Relaxed structures: Mg3Au2Zn2

Films of Mg3Au2Zn2 were cut with (100) or (110) faces. Each has the bulk's composition, and bare surfaces. Indices refer to the conventional cell of the ordered crystal (Cmmm). The in-plane lattice was held at the bulk's, and all atoms relaxed.

Mg3Au2Zn2 (Cmmm), relaxed in optPBE-vdW (VASP):
{"group": "Cmmm", "cell": {"a": 3.997, "b": 19.733, "c": 3.175}, "sites": [["Au", "4j", 0, 0.4237, 0.5], ["Mg", "2a", 0, 0, 0], ["Mg", "4i", 0, 0.1508, 0], ["Zn", "4j", 0, 0.2864, 0.5]]}

The (100) surface of Mg3Au2Zn2 (Cmmm), 10.1 Å film, relaxed in r2SCAN (our DFT code):
35
Lattice="19.0958 0 0 0 3.0852 0 0 0 21.108" pbc="T T F"
Zn 3.999 1.543 6.223
Zn 15.097 1.543 6.223
Mg 6.447 0 6.465
Mg 12.649 0 6.465
Au 1.432 1.543 6.788
Au 17.664 1.543 6.788
Mg 9.548 0 6.983
Zn 5.311 1.543 8.448
Zn 13.785 1.543 8.448
Mg 2.945 0 8.467
Mg 16.151 0 8.467
Au 7.926 1.543 8.553
Au 11.17 1.543 8.553
Mg 0 0 8.653
Mg 6.549 0 10.554
Mg 9.548 0 10.554
Mg 12.547 0 10.554
Au 1.481 1.543 10.554
Zn 4.069 1.543 10.554
Zn 15.027 1.543 10.554
Au 17.615 1.543 10.554
Mg 0 0 12.455
Mg 2.945 0 12.641
Mg 16.151 0 12.641
Au 7.926 1.543 12.555
Au 11.17 1.543 12.555
Zn 5.311 1.543 12.66
Zn 13.785 1.543 12.66
Mg 9.548 0 14.125
Au 1.432 1.543 14.32
Au 17.664 1.543 14.32
Mg 6.447 0 14.643
Mg 12.649 0 14.643
Zn 3.999 1.543 14.885
Zn 15.097 1.543 14.885

The (100) surface of Mg3Au2Zn2 (Cmmm), 10.1 Å film, relaxed in PBEsol (our DFT code):
35
Lattice="19.0301 0 0 0 3.0652 0 0 0 21.108" pbc="T T F"
Zn 3.977 1.533 6.254
Zn 15.053 1.533 6.254
Mg 6.454 0 6.454
Mg 12.576 0 6.454
Au 1.419 1.533 6.805
Au 17.611 1.533 6.805
Mg 9.515 0 6.897
Zn 5.33 1.533 8.444
Zn 13.701 1.533 8.444
Mg 2.943 0 8.487
Mg 16.087 0 8.487
Au 7.949 1.533 8.569
Au 11.081 1.533 8.569
Mg 0 0 8.666
Mg 6.544 0 10.554
Mg 9.515 0 10.554
Mg 12.486 0 10.554
Au 1.484 1.533 10.554
Zn 4.08 1.533 10.554
Zn 14.95 1.533 10.554
Au 17.546 1.533 10.554
Mg 0 0 12.442
Au 7.949 1.533 12.539
Au 11.081 1.533 12.539
Mg 2.943 0 12.621
Mg 16.087 0 12.621
Zn 5.33 1.533 12.664
Zn 13.701 1.533 12.664
Mg 9.515 0 14.211
Au 1.419 1.533 14.303
Au 17.611 1.533 14.303
Mg 6.454 0 14.654
Mg 12.576 0 14.654
Zn 3.977 1.533 14.854
Zn 15.053 1.533 14.854

The (100) surface of Mg3Au2Zn2 (Cmmm), 10.1 Å film, relaxed in optPBE-vdW (VASP):
35
Lattice="19.7411 0 0 0 3.175 0 0 0 21.108" pbc="T T F"
Zn 4.112 1.588 6.163
Zn 15.629 1.588 6.163
Mg 6.718 0 6.552
Mg 13.023 0 6.552
Au 1.48 1.588 6.838
Au 18.262 1.588 6.838
Mg 9.871 0 7.166
Zn 5.427 1.588 8.435
Zn 14.314 1.588 8.435
Mg 3.008 0 8.472
Mg 16.733 0 8.472
Mg 0 0 8.649
Au 8.127 1.588 8.605
Au 11.614 1.588 8.605
Mg 6.749 0 10.554
Mg 9.871 0 10.554
Mg 12.992 0 10.554
Au 1.496 1.588 10.554
Zn 4.141 1.588 10.554
Zn 15.6 1.588 10.554
Au 18.245 1.588 10.554
Mg 0 0 12.459
Au 8.127 1.588 12.503
Au 11.614 1.588 12.503
Mg 3.008 0 12.636
Mg 16.733 0 12.636
Zn 5.427 1.588 12.673
Zn 14.314 1.588 12.673
Mg 9.871 0 13.942
Au 1.48 1.588 14.27
Au 18.262 1.588 14.27
Mg 6.718 0 14.556
Mg 13.023 0 14.556
Zn 4.112 1.588 14.945
Zn 15.629 1.588 14.945

The (110) surface of Mg3Au2Zn2 (Cmmm), 11.9 Å film, relaxed in r2SCAN (our DFT code):
21
Lattice="3.0852 0 0 0 9.7619 0 0 0 24.2901" pbc="T T F"
Zn 1.543 6.182 6.7
Au 1.543 8.817 6.932
Mg 0 3.866 7.449
Mg 0 0.887 8.357
Mg 0 7.683 8.801
Zn 1.543 5.351 9.184
Au 1.543 2.764 9.757
Au 1.543 9.604 10.597
Zn 1.543 7.021 11.011
Mg 0 4.567 11.449
Mg 0 1.695 12.145
Mg 0 8.586 12.842
Zn 1.543 6.131 13.279
Au 1.543 3.548 13.694
Au 1.543 0.626 14.533
Zn 1.543 7.801 15.106
Mg 0 5.469 15.489
Mg 0 2.504 15.933
Mg 0 9.287 16.841
Au 1.543 4.335 17.358
Zn 1.543 6.97 17.59

The (110) surface of Mg3Au2Zn2 (Cmmm), 11.9 Å film, relaxed in PBEsol (our DFT code):
21
Lattice="3.0652 0 0 0 9.7286 0 0 0 24.2901" pbc="T T F"
Zn 1.533 6.166 6.722
Au 1.533 8.784 6.932
Mg 0 3.835 7.459
Mg 0 0.886 8.344
Mg 0 7.664 8.818
Zn 1.533 5.32 9.194
Au 1.533 2.742 9.79
Au 1.533 9.575 10.581
Zn 1.533 6.998 11.012
Mg 0 4.548 11.459
Mg 0 1.689 12.145
Mg 0 8.559 12.831
Zn 1.533 6.11 13.278
Au 1.533 3.532 13.71
Au 1.533 0.637 14.5
Zn 1.533 7.787 15.096
Mg 0 5.444 15.472
Mg 0 2.492 15.946
Mg 0 9.273 16.831
Au 1.533 4.323 17.358
Zn 1.533 6.941 17.568

The (110) surface of Mg3Au2Zn2 (Cmmm), 11.9 Å film, relaxed in optPBE-vdW (VASP):
21
Lattice="3.175 0 0 0 10.0701 0 0 0 24.2901" pbc="T T F"
Zn 1.588 6.54 6.629
Au 1.588 9.262 7.04
Mg 0 4.026 7.513
Mg 0 0.991 8.471
Mg 0 8.03 8.837
Zn 1.588 5.627 9.142
Au 1.588 2.931 9.76
Au 1.588 9.936 10.683
Zn 1.588 7.283 11.024
Mg 0 4.703 11.414
Mg 0 1.749 12.145
Mg 0 8.865 12.876
Zn 1.588 6.284 13.266
Au 1.588 3.631 13.607
Au 1.588 0.566 14.53
Zn 1.588 7.94 15.148
Mg 0 5.537 15.453
Mg 0 2.506 15.819
Mg 0 9.541 16.777
Au 1.588 4.305 17.25
Zn 1.588 7.028 17.661
